Cubic KPd2H from first principles

This crystal was derived from CsPd2H (Fd-3m) by replacing Cs by K.

We optimised the atoms and lattice with plane-wave r2SCAN in VASP, keeping the symmetry. We then ran the hybrid HSE06 (Quantum ESPRESSO) on the result.

Computing times, on virtual CPUs of a shared Intel Xeon server
Method | k-points | One run
r2SCAN (VASP) | 5×5×5 | not given
rSCAN (GPAW) | 5×5×5 | 2.1 min on 2 CPUs
mBEEF (VASP) | 5×5×5 | not given
PBEsol0 (VASP) | 3×3×3 | not given
HSE06 (Quantum ESPRESSO) | 3×3×3 | not given
One run is the wall time to compute the 8-atom cell from scratch, at fixed geometry with those k-points, plus any analysis of its bands, orbitals and charges, which differs between methods.

A mobility here is the drift mobility that phonons alone allow, with no impurities, defects or alloy disorder; a Hall mobility can be 0.6 to 2 times that. It is from the Boltzmann equation at the r2SCAN geometry, with bands fitted to a separate HSE06 run and spin–orbit coupling added. The phonons and couplings are PBEsol's, as the program for them takes no meta-GGA. The phonons are adjusted to match the speeds of sound and zone-centre vibrations of r2SCAN (VASP), and PBEsol's permittivity is lowered by a rule tuned to measured ones. In tests with r2SCAN the mobility was 0.7 to 1.2 times the highest measured one for the purest crystals (Si, Ge, GaAs and InP). Across 33 crystals this ratio was typically 1.3, as it was with PBEsol, and between 0.8 and 5 in four cases out of five. A change of under about 10% can be numerical.

The crystal is cubic, Fd-3m (No. 227, origin choice 1), with a = 8.196 Å. Its sites are H 8b (0, 0, 1/2); Pd 16d (0.125, 0.125, 0.625); K 8a (0, 0, 0).

Band gap (eV): r2SCAN gives 0.30, HSE06 gives 0.92
Formation energy (eV/atom): r2SCAN gives −0.227
Volume per atom (Å³): r2SCAN gives 17.20
Electron mobility at 300 K (mean over directions), in cm²/(V s): r2SCAN gives 70.8

In r2SCAN the gap is indirect; the valence edge is mainly Pd d; the conduction edge is mainly Pd d and Pd p. With a denser mesh of phonons and another sample of states, r2SCAN gives an electron mobility at 300 K (mean over directions) of 57.9 cm²/(V s). The hybrid PBEsol0 in the program VASP disagrees on the band gap, giving 1.53 eV.

At 0 K, r2SCAN finds no imaginary vibration at the zone centre.